Relaxed structures: Nb3Pt

One point defect at a time was put into Nb3Pt: Nb vacancy; Pt-on-Nb antisite; Nb-on-Pt antisite. The perfect cell has 32 atoms. Its lattice was held, and the atoms relaxed.

A neutral Nb vacancy in Nb3Pt (Pm-3n), 32-atom cell, relaxed in PBEsol (VASP):
{"group": "I-4m2", "cell": {"a": 10.253, "c": 10.253}, "sites": [["Nb", "2b", 0, 0, 0.5], ["Nb", "2c", 0, 0.5, 0.25], ["Nb", "2d", 0, 0.5, 0.75], ["Nb", "4e", 0, 0, 0.2399], ["Nb", "4f", 0, 0.5, 0.0002], ["Nb", "16j", 0.1244, 0.2461, 0.122], ["Nb", "16j", 0.1254, 0.2457, 0.625], ["Pt", "8i", 0, 0.2541, 0.8755], ["Pt", "8i", 0, 0.2547, 0.3741]]}

A neutral Pt-on-Nb antisite in Nb3Pt (Pm-3n), 32-atom cell, relaxed in PBEsol (VASP):
{"group": "I-4m2", "cell": {"a": 10.253, "c": 10.253}, "sites": [["Nb", "2b", 0, 0, 0.5], ["Nb", "2c", 0, 0.5, 0.25], ["Nb", "2d", 0, 0.5, 0.75], ["Nb", "4e", 0, 0, 0.2542], ["Nb", "4f", 0, 0.5, 0.0011], ["Nb", "16j", 0.1238, 0.2443, 0.1228], ["Nb", "16j", 0.1262, 0.2464, 0.6236], ["Pt", "2a", 0, 0, 0], ["Pt", "8i", 0, 0.2549, 0.3752], ["Pt", "8i", 0, 0.258, 0.8727]]}
